Hexagonal ScTaBO from first principles

This crystal was built from ScTaCO (P-6m2; itself made from ScTaN2 by substitution) by replacing C by B.

Method
VASP relaxed the cell in PBEsol, with PBE PAW potentials (B, O, Sc_sv, Ta_pv), a 520 eV cutoff, Gaussian smearing of 0.1 eV. A copy was also relaxed with the machine-learned potential MACE-MPA-0.

Computing times, on virtual CPUs of a shared server
Method | k-points | One run
PBEsol (VASP) | 14×14×4 | 3.4 min on 2 CPUs
TPSS (VASP) | 14×14×4 | 10 min on 4 CPUs
MACE-MPA-0 | n/a | under 1 s on 1 CPU
One run is the wall time to compute the 8-atom cell from scratch, at fixed geometry with those k-points, plus any analysis of its bands, orbitals and charges, which differs between methods.

The density of states is a broadened average over interpolated bands, and can be 20% or more from the value at the Fermi level itself.

Structure
The crystal is hexagonal (P-6m2). Its primitive cell in extended XYZ format, in Å:
8
Lattice="3.1498 0 0 -1.5749 2.7278 0 0 0 11.108" pbc="T T T"
B 1.575 0.909 9.728
B 1.575 0.909 1.38
O 0 1.819 6.813
O 0 1.819 4.295
Sc 0 0 2.726
Sc 0 0 8.382
Ta 1.575 0.909 5.554
Ta 0 1.819 0

Properties
Formation energy (eV/atom): PBEsol gives −1.272, MACE-MPA-0 gives −1.387
Volume per atom (Å³): PBEsol gives 11.93, MACE-MPA-0 gives 11.82
Bulk modulus (GPa): MACE-MPA-0 gives 241
Density of states at E_F (states/eV per atom): PBEsol gives 0.23

It has no band gap in PBEsol, and the states at the Fermi level are mainly Ta d, Sc d and B p. All-electron PW91 in the program Elk has no result, as it failed a test of convergence.

Stability
At 0 K, MACE-MPA-0 finds no imaginary vibration in a supercell of 32 atoms.